Relaxed structures: WMoO6

Biaxial strain was applied to a sheet of WMoO6 in its plane. Positive strain is tensile. Only the atoms relaxed in the strained cells.

A sheet of WMoO6, -0.8% biaxial strain in its plane, relaxed in PBE (VASP):
8
Lattice="3.6943 0 0 0 3.8196 0 0 0 19.3215" pbc="T T F"
O 1.847 3.728 6.406
W 1.847 3.679 8.111
O 1.847 1.848 8.386
O 0 0 8.676
O 1.847 3.786 10.684
O 0 1.951 10.968
Mo 0 0.192 11.24
O 0 0.094 12.916

A sheet of WMoO6, +0.8% biaxial strain in its plane, relaxed in PBE (VASP):
8
Lattice="3.7539 0 0 0 3.8812 0 0 0 19.3215" pbc="T T F"
O 1.877 3.777 6.472
W 1.877 3.693 8.176
O 1.877 1.874 8.419
O 0 3.874 8.703
O 1.877 3.869 10.65
O 0 1.987 10.941
Mo 0 0.233 11.175
O 0 0.1 12.849

A sheet of WMoO6, +1.6% biaxial strain in its plane, relaxed in PBE (VASP):
8
Lattice="3.7837 0 0 0 3.912 0 0 0 19.3215" pbc="T T F"
O 1.892 3.803 6.502
W 1.892 3.702 8.205
O 1.892 1.888 8.433
O 0 3.897 8.714
O 1.892 0 10.636
O 0 2.004 10.93
Mo 0 0.253 11.147
O 0 0.102 12.819
